Computed properties of LaPdIn2 (Fm-3m)

This crystal was modelled from PdIn (Pm-3m) by replacing 50% of the Pd by La in an ordered pattern.

We optimised the atoms and lattice with plane-wave r2SCAN in VASP, keeping the symmetry. We then ran the hybrid HSE06 (VASP) on the result. For comparison we relaxed it with PBEsol (VASP) and the machine-learned potential PET-OMAD-S.

Computing times, on virtual CPUs of a shared Intel Xeon server
Method | k-points | One run
r2SCAN (VASP) | 11×11×11 | not given
PBEsol (VASP) | 11×11×11 | not given
MS1 (VASP) | 11×11×11 | not given
MS2 (GPAW) | 11×11×11 | 6.6 min on 2 CPUs
HSE06 (VASP) | 10×10×10 | not given
PET-OMAD-S | n/a | under 1 s on 1 CPU
One run is the wall time to compute the 4-atom cell from scratch, at fixed geometry with those k-points, plus any analysis of its bands, orbitals and charges, which differs between methods. HSE06 (VASP) takes its exact exchange from every second k-point along each axis.

A machine-learned potential finds that this structure, once disturbed, distorts and gains at least 211 meV per atom. HSE06 tends to make a metal's bands too wide and its moments too large, so a GGA is often nearer to measurement. The density of states is a broadened average over interpolated bands, and can be 20% or more from the value at the Fermi level itself.

Property | Method and value
Formation energy (eV/atom) | r2SCAN gives −0.519, PBEsol gives −0.472, PET-OMAD-S gives −0.482
Volume per atom (Å³) | r2SCAN gives 23.48, PBEsol gives 22.61, PET-OMAD-S gives 22.71
Bulk modulus (GPa) | PBEsol gives 79
Density of states within 0.4 eV of E_F (states/eV per atom) | r2SCAN gives 0.47, HSE06 gives 0.38, PBEsol gives 0.49
Shear modulus (GPa) | PBEsol gives 8
Debye temperature from elasticity (K) | PBEsol gives 113

It has no band gap in r2SCAN. It has none in HSE06 either.

At 0 K, PBEsol finds no imaginary vibration at the zone centre, though PET-OMAD-S finds almost no stiffness against one strain.

The crystal is cubic (Fm-3m). Its primitive cell in fractional coordinates:
a, b, c = 5.102, 5.102, 5.102 Å; α, β, γ = 90°, 60°, 60°
La 0 0 0
Pd 0 0.5 0.5
In 0.5 0.25 0.75
In 0.5 0.75 0.25